Relaxed structures from a DFT study of H on As's site in InAs (F-43m); H relaxed off the site, like an interstitial beside a vacancy

They can include metastable forms, forms that only their symmetry keeps from distorting, and reference structures, such as a clean host or a free molecule. Many lattices were held, and may come from another functional.

A supercell with the defect (31 As, 1 H and 32 In atoms, charge +2), relaxed in r2SCAN:
64
Lattice="0 12.2627 0 -12.2627 0 0 0 0 12.2627" pbc="T T T"
In -3.104 3.068 0.017
In -9.223 9.135 0.024
In -9.329 3.183 0.129
As -4.6 1.52 1.533
H -10.731 2.553 1.531
As -1.535 4.614 1.486
As -10.73 7.608 1.532
As -4.599 7.62 1.531
As -7.628 10.683 1.49
As -7.664 4.614 1.578
As -1.57 10.683 1.573
In -12.137 3.182 2.937
In -12.241 9.136 3.042
In -3.056 0.035 3.08
In -6.099 3.069 3.052
In -3.052 6.115 3.085
In -9.153 6.171 3.114
In -6.075 9.175 3.081
In -8.876 11.937 3.389
As -1.41 1.58 4.473
As -7.629 1.576 4.634
As -10.685 4.613 4.599
As -4.591 4.592 4.601
As -7.629 7.697 4.633
As -1.533 7.668 4.598
As -10.773 10.683 4.634
As -4.575 10.752 4.6
In -0.016 0.036 6.119
In -3.015 3.06 6.077
In -6.118 6.122 6.148
In -0.02 6.114 6.116
In -3.07 9.195 6.134
In -9.215 3.068 6.168
In -9.184 9.176 6.19
In -6.097 12.258 6.17
As -1.536 10.752 7.639
As -10.731 1.519 7.664
As -4.599 1.58 7.663
As -7.662 4.592 7.671
As -1.537 4.591 7.655
As -10.73 7.62 7.663
As -4.598 7.67 7.664
As -7.663 10.752 7.688
In -0.017 9.175 9.139
In -9.187 0.036 9.211
In -12.25 3.068 9.163
In -9.181 6.114 9.214
In -3.083 6.121 9.183
In -6.132 9.195 9.196
In -3.106 12.258 9.16
In -6.188 3.059 9.251
As -1.571 1.577 10.693
As -10.777 4.614 10.727
As -4.607 4.591 10.726
As -7.665 7.668 10.729
As -1.568 7.696 10.694
As -10.689 10.682 10.693
As -4.624 10.752 10.726
As -7.789 1.581 10.853
In -0.326 11.937 11.94
In -6.147 0.037 12.25
In -6.15 6.115 12.245
In -0.049 6.171 12.218
In -3.126 9.175 12.248

A supercell with the defect (107 As, 1 H and 108 In atoms, charge +2), relaxed in r2SCAN:
216
Lattice="0 18.3941 0 -18.3941 0 0 0 0 18.3941" pbc="T T T"
In -3.11 3.075 0.013
In -15.33 9.201 0.001
In -9.203 9.189 -0.001
In -15.347 15.259 0.018
In -15.455 3.187 0.127
As -10.71 1.53 1.536
As -4.618 1.529 1.53
H -16.861 2.559 1.533
As -7.665 4.6 1.532
As -1.533 4.622 1.483
As -16.861 7.668 1.532
As -10.736 7.655 1.537
As -4.593 7.655 1.525
As -13.787 10.722 1.532
As -7.665 10.716 1.532
As -1.542 10.722 1.535
As -16.863 13.734 1.534
As -10.713 13.778 1.522
As -4.618 13.775 1.545
As -13.762 16.816 1.492
As -7.665 16.859 1.533
As -13.795 4.621 1.578
As -1.571 16.812 1.575
In -18.268 3.192 2.939
In -18.379 15.257 3.05
In -3.071 0.042 3.071
In -12.22 3.075 3.051
In -6.14 3.071 3.067
In -9.193 6.133 3.066
In -3.062 6.136 3.074
In -15.298 6.195 3.092
In -18.391 9.2 3.062
In -12.241 9.21 3.069
In -6.126 9.187 3.064
In -15.31 12.23 3.084
In -9.176 12.26 3.073
In -3.069 12.251 3.07
In -12.221 15.282 3.082
In -6.126 15.339 3.069
In -9.184 18.388 3.074
In -15.008 18.07 3.39
As -1.399 1.572 4.464
As -7.66 1.531 4.602
As -13.757 1.576 4.637
As -16.812 4.622 4.598
As -10.726 4.604 4.607
As -4.588 4.591 4.588
As -13.77 7.701 4.623
As -7.658 7.657 4.6
As -1.528 7.668 4.594
As -16.863 10.722 4.608
As -10.714 10.736 4.605
As -4.602 10.723 4.601
As -13.789 13.783 4.606
As -7.653 13.804 4.602
As -1.541 13.79 4.606
As -16.904 16.812 4.636
As -10.725 16.858 4.602
As -4.582 16.877 4.594
In -6.121 0.006 6.135
In -0.006 0.042 6.135
In -9.188 3.068 6.13
In -2.997 3.068 6.062
In -12.253 6.142 6.141
In -6.124 6.125 6.132
In -0.009 6.136 6.127
In -9.188 9.193 6.135
In -3.068 9.194 6.133
In -12.247 12.257 6.148
In -6.129 12.261 6.134
In -0.005 12.251 6.135
In -9.187 15.328 6.141
In -3.068 15.335 6.133
In -15.342 3.075 6.175
In -15.323 9.211 6.151
In -15.313 15.28 6.176
In -12.222 18.381 6.173
As -4.553 1.548 7.618
As -1.529 16.877 7.647
As -16.86 1.529 7.682
As -10.715 1.545 7.68
As -13.786 4.605 7.67
As -7.659 4.595 7.664
As -1.523 4.591 7.653
As -16.855 7.655 7.658
As -10.721 7.664 7.674
As -4.598 7.659 7.663
As -13.789 10.737 7.682
As -7.661 10.729 7.666
As -1.535 10.722 7.667
As -16.874 13.775 7.683
As -10.722 13.8 7.674
As -4.596 13.798 7.661
As -13.794 16.858 7.67
As -7.656 16.869 7.666
In -9.186 0 9.208
In -3.07 0.006 9.186
In -12.262 3.069 9.207
In -6.11 3.06 9.175
In -0.002 3.071 9.205
In -15.326 6.133 9.203
In -9.192 6.126 9.203
In -3.067 6.125 9.189
In -12.258 9.194 9.206
In -6.131 9.194 9.196
In 0.001 9.187 9.191
In -15.321 12.26 9.219
In -9.193 12.258 9.202
In -3.069 12.261 9.193
In -12.254 15.328 9.208
In -6.132 15.326 9.196
In -0.004 15.339 9.191
In -15.321 18.389 9.209
As -13.793 1.532 10.733
As -7.665 1.549 10.73
As -1.537 1.531 10.725
As -16.861 4.6 10.73
As -10.73 4.596 10.737
As -4.599 4.595 10.724
As -13.794 7.658 10.737
As -7.665 7.663 10.73
As -1.534 7.657 10.723
As -16.861 10.716 10.731
As -10.729 10.73 10.735
As -4.601 10.729 10.726
As -13.793 13.805 10.743
As -7.665 13.797 10.731
As -1.537 13.804 10.718
As -16.862 16.859 10.73
As -10.73 16.87 10.739
As -4.601 16.869 10.721
In -0.008 12.26 12.241
In -0.009 18.388 12.249
In -12.26 0.007 12.273
In -6.143 0 12.251
In -15.326 3.071 12.254
In -9.219 3.06 12.285
In -3.065 3.068 12.253
In -12.261 6.126 12.27
In -6.136 6.126 12.257
In -0.001 6.133 12.258
In -15.328 9.188 12.268
In -9.198 9.194 12.263
In -3.07 9.194 12.253
In -12.26 12.262 12.267
In -6.137 12.259 12.258
In -15.326 15.341 12.269
In -9.199 15.327 12.264
In -3.076 15.327 12.251
As -16.865 1.53 13.775
As -10.777 1.548 13.842
As -4.614 1.545 13.78
As -13.806 4.591 13.806
As -7.671 4.596 13.796
As -1.542 4.604 13.792
As -16.866 7.655 13.801
As -10.732 7.661 13.797
As -4.608 7.665 13.787
As -13.794 10.725 13.795
As -7.67 10.73 13.795
As -1.54 10.736 13.779
As -16.851 13.778 13.778
As -10.735 13.801 13.801
As -4.608 13.8 13.788
As -13.802 16.879 13.813
As -7.674 16.87 13.795
As -1.537 16.857 13.79
In -15.326 0.042 15.322
In -9.208 0.008 15.325
In -18.379 3.075 15.286
In -6.141 3.069 15.327
In -15.319 6.137 15.331
In -9.205 6.126 15.326
In -3.075 6.142 15.319
In -12.26 9.196 15.325
In -6.141 9.194 15.324
In -0.003 9.211 15.306
In -15.324 12.253 15.326
In -9.202 12.262 15.325
In -3.082 12.257 15.312
In -12.264 15.337 15.329
In -6.143 15.328 15.319
In -0.017 15.282 15.286
In -3.108 18.381 15.287
In -12.334 3.066 15.399
As -1.571 1.576 16.823
As -1.558 7.701 16.836
As -16.821 16.816 16.826
As -7.668 1.532 16.858
As -16.907 4.621 16.86
As -10.741 4.591 16.87
As -4.604 4.605 16.852
As -13.799 7.669 16.865
As -7.672 7.658 16.859
As -16.86 10.722 16.852
As -10.73 10.725 16.86
As -4.616 10.737 16.855
As -13.792 13.792 16.857
As -7.679 13.805 16.858
As -1.541 13.783 16.854
As -10.748 16.879 16.867
As -4.605 16.857 16.859
As -13.93 1.567 16.995
In -0.325 18.069 18.073
In -12.257 0.043 18.391
In -9.189 3.071 18.391
In -12.265 6.136 18.384
In -6.137 6.133 18.391
In -0.027 6.195 18.364
In -3.086 9.212 18.388
In -0.019 12.23 18.375
In -12.261 12.253 18.39
In -6.154 12.261 18.386
In -9.204 15.341 18.391
In -3.111 15.28 18.378
In -6.145 18.388 18.386

A supercell with the defect (31 As, 1 H and 32 In atoms, charge +2), relaxed in HSE06 with r2SCAN's correction to the forces for the k-mesh:
64
Lattice="0 12.2189 0 -12.2189 0 0 0 0 12.2189" pbc="T T T"
In -3.09 3.056 0.013
In -9.188 9.103 0.023
In -9.284 3.187 0.12
As -4.581 1.516 1.527
H -10.691 2.574 1.527
As -1.531 4.6 1.478
As -10.691 7.583 1.527
As -4.581 7.594 1.527
As -7.598 10.642 1.487
As -7.631 4.6 1.576
As -1.565 10.642 1.567
In -12.1 3.187 2.936
In -6.075 3.056 3.043
In -12.197 9.103 3.033
In -3.043 0.036 3.066
In -3.042 6.094 3.071
In -9.119 6.151 3.102
In -6.05 9.141 3.071
In -8.831 11.881 3.389
As -1.404 1.573 4.459
As -7.597 1.566 4.621
As -10.642 4.6 4.586
As -4.573 4.575 4.585
As -1.526 7.637 4.581
As -7.601 7.668 4.617
As -10.731 10.642 4.619
As -4.555 10.712 4.583
In -0.011 0.036 6.098
In -3.003 3.048 6.057
In -9.177 3.056 6.145
In -6.094 6.1 6.126
In -0.017 6.094 6.097
In -3.056 9.16 6.11
In -6.07 12.211 6.15
In -9.149 9.141 6.17
As -10.691 1.516 7.636
As -4.581 1.572 7.636
As -7.633 4.575 7.645
As -1.53 4.575 7.628
As -10.691 7.594 7.636
As -4.581 7.642 7.636
As -1.529 10.712 7.61
As -7.634 10.712 7.662
In -12.207 3.056 9.13
In -3.071 6.1 9.149
In -0.016 9.141 9.105
In -3.095 12.211 9.125
In -9.154 0.036 9.177
In -6.163 3.048 9.217
In -9.149 6.094 9.178
In -6.11 9.16 9.165
As -1.566 1.566 10.652
As -10.74 4.6 10.686
As -4.59 4.575 10.687
As -7.637 7.637 10.692
As -1.562 7.668 10.655
As -10.651 10.642 10.653
As -4.608 10.712 10.689
As -7.759 1.573 10.814
In -0.334 11.881 11.886
In -6.123 0.036 12.209
In -6.123 6.094 12.203
In -0.047 6.151 12.173
In -3.115 9.141 12.204

A supercell with the defect (31 As, 1 H and 32 In atoms, charge +2), relaxed in PBEsol with r2SCAN's correction to the forces for the k-mesh:
64
Lattice="0 12.2452 0 -12.2452 0 0 0 0 12.2452" pbc="T T T"
In -3.103 3.063 0.017
In -9.213 9.121 0.027
In -9.323 3.175 0.136
As -4.592 1.513 1.532
H -10.715 2.554 1.528
As -1.536 4.609 1.48
As -10.714 7.586 1.53
As -4.592 7.605 1.53
As -7.614 10.665 1.484
As -7.651 4.608 1.573
As -1.573 10.662 1.578
In -12.112 3.182 2.925
In -6.09 3.063 3.043
In -12.219 9.118 3.034
In -3.048 0.038 3.081
In -3.046 6.104 3.083
In -9.132 6.163 3.112
In -6.065 9.165 3.074
In -8.859 11.914 3.392
As -1.403 1.588 4.462
As -7.614 1.578 4.631
As -10.667 4.609 4.595
As -4.587 4.584 4.595
As -7.615 7.69 4.63
As -1.532 7.659 4.592
As -10.763 10.662 4.633
As -4.569 10.736 4.595
In -0.021 0.039 6.107
In -3.008 3.054 6.066
In -6.109 6.113 6.139
In -0.023 6.104 6.106
In -3.066 9.182 6.126
In -9.202 3.064 6.162
In -9.173 9.164 6.183
In -6.089 12.241 6.16
As -1.536 4.583 7.646
As -1.535 10.737 7.627
As -10.716 1.513 7.652
As -4.593 1.58 7.652
As -7.649 4.585 7.661
As -10.715 7.604 7.653
As -4.593 7.657 7.654
As -7.652 10.737 7.679
In -12.23 3.061 9.148
In -0.015 9.166 9.124
In -3.101 12.241 9.148
In -9.169 0.039 9.199
In -6.18 3.052 9.239
In -9.165 6.106 9.202
In -3.078 6.113 9.17
In -6.123 9.183 9.183
As -1.573 1.578 10.674
As -10.761 4.607 10.709
As -4.602 4.585 10.709
As -7.655 7.66 10.714
As -1.569 7.69 10.675
As -10.67 10.666 10.674
As -4.618 10.737 10.712
As -7.781 1.584 10.841
In -0.333 11.913 11.919
In -6.139 0.039 12.229
In -6.141 6.107 12.225
In -0.051 6.163 12.192
In -3.122 9.164 12.233
